Relaxed structures: CuGaSe2

In CuGaSe2, one Ga atom in 10 was replaced by B or Ni. All runs used one cell of 40 atoms, in which the atoms and the lattice relaxed.

B substituting for Ga in CuGaSe2 (I-42d), 1 in 10, relaxed in r2SCAN:
{"group": "I-4", "cell": {"a": 12.452, "c": 10.98}, "sites": [["B", "2a", 0, 0, 0], ["Cu", "2b", 0, 0, 0.5], ["Cu", "2c", 0, 0.5, 0.25], ["Cu", "8g", 0.0988, 0.8042, 0.7606], ["Cu", "8g", 0.1032, 0.294, 0.0021], ["Ga", "2d", 0, 0.5, 0.75], ["Ga", "8g", 0.0967, 0.2998, 0.4984], ["Ga", "8g", 0.1002, 0.8051, 0.2432], ["Se", "8g", 0.0449, 0.1333, 0.1081], ["Se", "8g", 0.0463, 0.1495, 0.6265], ["Se", "8g", 0.0479, 0.6506, 0.879], ["Se", "8g", 0.0544, 0.6514, 0.3704], ["Se", "8g", 0.2448, 0.7534, 0.6282]]}

B substituting for Ga in CuGaSe2 (I-42d), 1 in 10, relaxed in PBEsol:
{"group": "I-4", "cell": {"a": 12.361, "c": 10.957}, "sites": [["B", "2a", 0, 0, 0], ["Cu", "2b", 0, 0, 0.5], ["Cu", "2c", 0, 0.5, 0.25], ["Cu", "8g", 0.0984, 0.8044, 0.7609], ["Cu", "8g", 0.1038, 0.2934, 0.0017], ["Ga", "2d", 0, 0.5, 0.75], ["Ga", "8g", 0.0963, 0.3002, 0.4983], ["Ga", "8g", 0.1001, 0.8048, 0.2431], ["Se", "8g", 0.0447, 0.1487, 0.6265], ["Se", "8g", 0.0462, 0.1334, 0.1073], ["Se", "8g", 0.0466, 0.6523, 0.8792], ["Se", "8g", 0.056, 0.6493, 0.3706], ["Se", "8g", 0.2429, 0.7532, 0.6286]]}

Ni substituting for Ga in CuGaSe2 (I-42d), 1 in 10, spin-polarized, relaxed in r2SCAN:
{"group": "I-4", "cell": {"a": 12.498, "c": 11.087}, "sites": [["Cu", "2b", 0, 0, 0.5], ["Cu", "2c", 0, 0.5, 0.25], ["Cu", "8g", 0.0999, 0.2973, 0.0028], ["Cu", "8g", 0.1026, 0.8021, 0.7511], ["Ga", "2d", 0, 0.5, 0.75], ["Ga", "8g", 0.0964, 0.8009, 0.248], ["Ga", "8g", 0.0997, 0.2997, 0.5005], ["Ni", "2a", 0, 0, 0], ["Se", "8g", 0.0481, 0.1491, 0.6259], ["Se", "8g", 0.0488, 0.6523, 0.8752], ["Se", "8g", 0.0507, 0.1463, 0.1214], ["Se", "8g", 0.0513, 0.6484, 0.3751], ["Se", "8g", 0.2492, 0.2507, 0.8749]]}

Ni substituting for Ga in CuGaSe2 (I-42d), 1 in 10, spin-polarized, relaxed in PBEsol (doubtful):
{"group": "I-4", "cell": {"a": 12.401, "c": 11.05}, "sites": [["Cu", "2b", 0, 0, 0.5], ["Cu", "2c", 0, 0.5, 0.25], ["Cu", "8g", 0.1002, 0.2969, 0.0028], ["Cu", "8g", 0.1026, 0.802, 0.7518], ["Ga", "2d", 0, 0.5, 0.75], ["Ga", "8g", 0.0951, 0.8013, 0.247], ["Ga", "8g", 0.0995, 0.2996, 0.5005], ["Ni", "2a", 0, 0, 0], ["Se", "8g", 0.046, 0.1481, 0.6265], ["Se", "8g", 0.0477, 0.6543, 0.8756], ["Se", "8g", 0.0524, 0.1448, 0.119], ["Se", "8g", 0.0526, 0.6467, 0.3749], ["Se", "8g", 0.2477, 0.7483, 0.6255]]}
